Relaxed structures: NbMo3As4

In strained NbMo3As4, one As atom in 16 (site 1 of 4) was replaced by P or Ge. All runs used one cell of 32 atoms, in which the atoms and the lattice normal to the strained plane relaxed.

P substituting for As (site 1 of 4) in NbMo3As4 (Pm), under -1% of biaxial strain in the (001) plane (on the ordered crystal's own axes), 1 in 16, relaxed in PBEsol:
32
Lattice="-5.9076 0 -6.4739 5.9462 0 -6.467 5.9269 -6.6883 0.0035" pbc="T T T"
Nb 2.935 -5.014 -10.903
Nb 2.947 -1.639 -10.936
As 1.083 -3.344 -10.156
As 1.087 0 -10.069
As 4.852 -5.007 -9.238
As -1.075 -1.681 -9.242
As 4.844 -1.665 -9.238
Mo 3.043 -3.336 -8.544
Mo -2.837 0 -8.481
Mo 3.051 0 -8.514
Mo 0.112 -3.356 -7.677
Mo 6.039 -3.332 -7.673
Mo 0.053 0 -7.614
As 1.884 -5.016 -6.925
As 7.783 -5.012 -6.917
As 1.856 -1.677 -6.921
As -1.774 -3.342 -6.061
As 4.153 -3.346 -6.057
P -1.818 0 -6.06
As 4.075 0 -6.078
Mo -0.032 -5.091 -5.266
Mo 5.858 -5.124 -5.268
Mo -0.069 -1.564 -5.271
Mo 5.895 -1.597 -5.263
Nb 2.928 -5.05 -4.465
Nb 2.915 -1.675 -4.433
As 1.064 -3.344 -3.686
As 1.093 0 -3.591
As 4.825 -5.023 -2.767
Mo 3.023 -3.352 -2.074
Mo 0.081 0 -1.169
As 1.865 -1.672 -0.455

Ge substituting for As (site 1 of 4) in NbMo3As4 (Pm), under -1% of biaxial strain in the (001) plane (on the ordered crystal's own axes), 1 in 16, relaxed in PBEsol:
32
Lattice="-5.9049 0 -6.5041 5.9489 0 -6.5019 5.9269 -6.6883 0.0011" pbc="T T T"
Nb 2.939 -5.017 -10.972
Nb 2.932 -1.676 -10.953
As 1.091 0 -10.17
As 1.092 -3.35 -10.14
As 4.85 -5.016 -9.284
As -1.077 -1.672 -9.285
As 4.852 -1.673 -9.291
Mo 3.057 -3.351 -8.559
Mo -2.884 0 -8.597
Mo 3.052 0 -8.567
Mo 0.106 -3.349 -7.686
Mo 6.033 -3.34 -7.685
Mo 0.106 0 -7.708
As 7.8 -5.017 -6.961
As 1.873 -1.672 -6.962
As 1.891 -5.04 -6.947
As -4.036 -1.649 -6.948
As 4.105 -3.356 -6.099
As -1.822 -3.332 -6.101
Ge -1.827 0 -6.118
As 4.137 0 -6.095
Mo -0.027 -4.987 -5.292
Mo 5.899 -4.991 -5.295
Mo -0.028 -1.698 -5.296
Mo 5.9 -1.701 -5.291
Nb 2.917 -1.671 -4.469
Nb 2.91 -5.012 -4.45
As 1.058 0 -3.678
As 1.07 -3.339 -3.637
As 4.83 -5.015 -2.788
Mo 3.035 -3.337 -2.056
Mo 0.085 0 -1.207
